AgAu2In (F-43m)

This crystal was modelled from AgCu2Sn (F-43m; itself made from Cu3Sn by substitution) by replacing Cu by Au, then replacing Sn by In.

Method
We optimised the atoms and lattice with plane-wave PBEsol in GPAW, keeping the symmetry. For comparison we relaxed it with the machine-learned potential SevenNet-0.

Computing times, on virtual CPUs of a shared server
Method | k-points | One run
PBEsol (GPAW) | 10×10×10 | 61 s on 2 CPUs
SevenNet-0 | n/a | under 1 s on 1 CPU
One run is the wall time to compute the 4-atom cell from scratch, at fixed geometry with those k-points, plus any analysis of its bands, orbitals and charges, which differs between methods.

A machine-learned potential finds that this structure, once disturbed, distorts and gains at least 34 meV per atom. The density of states is a broadened average over interpolated bands, and can be 20% or more from the value at the Fermi level itself. The Fermi velocity is from interpolated bands, which at times puts it 10 to 20% too low.

Properties
Formation energy (eV/atom): PBEsol gives −0.115, SevenNet-0 gives −0.081
Volume per atom (Å³): PBEsol gives 17.96, SevenNet-0 gives 19.13
Density of states at E_F (states/eV per atom): PBEsol gives 0.27
Mean Fermi velocity (10⁵ m/s): PBEsol gives 13.3

It has no band gap in PBEsol.

Stability
At 0 K, SevenNet-0 finds it unstable against strain.

Structure
data_AgAu2In
_symmetry_space_group_name_H-M 'F-43m'
_symmetry_Int_Tables_number 216
_cell_length_a 6.599
_cell_length_b 6.599
_cell_length_c 6.599
_cell_angle_alpha 90
_cell_angle_beta 90
_cell_angle_gamma 90
loop_
_atom_site_label
_atom_site_fract_x
_atom_site_fract_y
_atom_site_fract_z
Au1 0 0 0.5
Au2 0.25 0.25 0.75
Ag1 0.25 0.25 0.25
In1 0 0 0